Relaxed structures: NiMnSb

The amount of Cu in NiMnSb was varied, by putting it in place of one Ni atom in cells of 24 and 12 atoms. In each cell the atoms and the lattice relaxed.

Cu substituting for Ni in NiMnSb (F-43m), 12.5% Cu, spin-polarized, relaxed in PBEsol (Quantum ESPRESSO):
{"group": "F-43m", "cell": {"a": 11.687}, "sites": [["Cu", "4a", 0, 0, 0], ["Mn", "16e", 0.1245, 0.1245, 0.3755], ["Mn", "16e", 0.127, 0.127, 0.873], ["Ni", "4b", 0, 0, 0.5], ["Ni", "24g", 0.0006, 0.25, 0.75], ["Sb", "16e", 0.1246, 0.1246, 0.6246], ["Sb", "16e", 0.127, 0.127, 0.127]]}

Cu substituting for Ni in NiMnSb (F-43m), 25% Cu, spin-polarized, relaxed in PBEsol (Quantum ESPRESSO):
{"group": "P-43m", "cell": {"a": 5.869}, "sites": [["Cu", "1a", 0, 0, 0], ["Mn", "4e", 0.2533, 0.2533, 0.7467], ["Ni", "3c", 0, 0.5, 0.5], ["Sb", "4e", 0.2531, 0.2531, 0.2531]]}
